Relaxed structures: LiUO3

In LiUO3, every U atom was replaced by Nb, Sb or Ta. Each began in the structure of LiUO3, and the atoms and the lattice relaxed within its symmetry.

LiUO3 (R-3c), spin-polarized, relaxed in PBEsol+U (VASP):
{"group": "R-3c", "cell": {"a": 5.462, "c": 15.166}, "sites": [["Li", "6a", 0, 0, 0.25], ["O", "18e", 0, 0.3533, 0.75], ["U", "6b", 0, 0, 0]]}

LiUO3 (R-3c), spin-polarized, relaxed in r2SCAN (our DFT code):
{"group": "R-3c", "cell": {"a": 5.434, "c": 15.066}, "sites": [["Li", "6a", 0, 0, 0.25], ["O", "18e", 0, 0.355, 0.75], ["U", "6b", 0, 0, 0]]}

LiUO3 (R-3c), spin-polarized, relaxed in r2SCANh (VASP):
{"group": "R-3c", "cell": {"a": 5.419, "c": 15.021}, "sites": [["Li", "6a", 0, 0, 0.25], ["O", "18e", 0, 0.3557, 0.75], ["U", "6b", 0, 0, 0]]}

LiUO3 (R-3c), spin-polarized, relaxed in HSE06 (VASP):
{"group": "R-3c", "cell": {"a": 5.415, "c": 15.026}, "sites": [["Li", "6a", 0, 0, 0.25], ["O", "18e", 0, 0.3573, 0.75], ["U", "6b", 0, 0, 0]]}

LiNbO3 (R-3c), unstable to distortion according to a learned potential, relaxed in PBEsol+U (VASP):
{"group": "R-3c", "cell": {"a": 5.184, "c": 13.635}, "sites": [["Li", "6a", 0, 0, 0.25], ["Nb", "6b", 0, 0, 0], ["O", "18e", 0, 0.3801, 0.75]]}

LiNbO3 (R-3c), unstable to distortion according to a learned potential, relaxed in r2SCANh (VASP):
{"group": "R-3c", "cell": {"a": 5.172, "c": 13.634}, "sites": [["Li", "6a", 0, 0, 0.25], ["Nb", "6b", 0, 0, 0], ["O", "18e", 0, 0.3793, 0.75]]}

LiSbO3 (R-3c), relaxed in PBEsol (our DFT code):
{"group": "R-3c", "cell": {"a": 5.183, "c": 13.491}, "sites": [["Li", "6a", 0, 0, 0.25], ["O", "18e", 0, 0.3689, 0.75], ["Sb", "6b", 0, 0, 0]]}

LiSbO3 (R-3c), relaxed in PBEsol+U (VASP):
{"group": "R-3c", "cell": {"a": 5.189, "c": 13.489}, "sites": [["Li", "6a", 0, 0, 0.25], ["O", "18e", 0, 0.3689, 0.75], ["Sb", "6b", 0, 0, 0]]}

LiSbO3 (R-3c), relaxed in r2SCAN (our DFT code):
{"group": "R-3c", "cell": {"a": 5.158, "c": 13.479}, "sites": [["Li", "6a", 0, 0, 0.25], ["O", "18e", 0, 0.3709, 0.75], ["Sb", "6b", 0, 0, 0]]}

LiSbO3 (R-3c), relaxed in r2SCANh (VASP):
{"group": "R-3c", "cell": {"a": 5.143, "c": 13.433}, "sites": [["Li", "6a", 0, 0, 0.25], ["O", "18e", 0, 0.3718, 0.75], ["Sb", "6b", 0, 0, 0]]}

LiTaO3 (R-3c), unstable to distortion according to a learned potential, relaxed in PBEsol (our DFT code):
{"group": "R-3c", "cell": {"a": 5.183, "c": 13.664}, "sites": [["Li", "6a", 0, 0, 0.25], ["O", "18e", 0, 0.3797, 0.75], ["Ta", "6b", 0, 0, 0]]}

LiTaO3 (R-3c), unstable to distortion according to a learned potential, relaxed in PBEsol+U (VASP):
{"group": "R-3c", "cell": {"a": 5.19, "c": 13.672}, "sites": [["Li", "6a", 0, 0, 0.25], ["O", "18e", 0, 0.3797, 0.75], ["Ta", "6b", 0, 0, 0]]}

LiTaO3 (R-3c), unstable to distortion according to a learned potential, relaxed in r2SCANh (VASP):
{"group": "R-3c", "cell": {"a": 5.176, "c": 13.661}, "sites": [["Li", "6a", 0, 0, 0.25], ["O", "18e", 0, 0.3791, 0.75], ["Ta", "6b", 0, 0, 0]]}

LiNbO3 (R-3c), held on the lattice of LiUO3, relaxed in PBEsol (our DFT code):
{"group": "R-3c", "cell": {"a": 5.424, "c": 14.942}, "sites": [["Li", "6a", 0, 0, 0.25], ["Nb", "6b", 0, 0, 0], ["O", "18e", 0, 0.4191, 0.75]]}

LiNbO3 (R-3c), held on the lattice of LiUO3, relaxed in PBEsol+U (VASP):
{"group": "R-3c", "cell": {"a": 5.462, "c": 15.166}, "sites": [["Li", "6a", 0, 0, 0.25], ["Nb", "6b", 0, 0, 0], ["O", "18e", 0, 0.4276, 0.75]]}

LiNbO3 (R-3c), held on the lattice of LiUO3, relaxed in r2SCAN (our DFT code):
{"group": "R-3c", "cell": {"a": 5.434, "c": 15.066}, "sites": [["Li", "6a", 0, 0, 0.25], ["Nb", "6b", 0, 0, 0], ["O", "18e", 0, 0.4177, 0.75]]}

LiNbO3 (R-3c), held on the lattice of LiUO3, relaxed in r2SCANh (VASP):
{"group": "R-3c", "cell": {"a": 5.419, "c": 15.021}, "sites": [["Li", "6a", 0, 0, 0.25], ["Nb", "6b", 0, 0, 0], ["O", "18e", 0, 0.4179, 0.75]]}

LiNbO3 (R-3c), held on the lattice of LiUO3, relaxed in HSE06 (VASP):
{"group": "R-3c", "cell": {"a": 5.415, "c": 15.027}, "sites": [["Li", "6a", 0, 0, 0.25], ["Nb", "6b", 0, 0, 0], ["O", "18e", 0, 0.4222, 0.75]]}
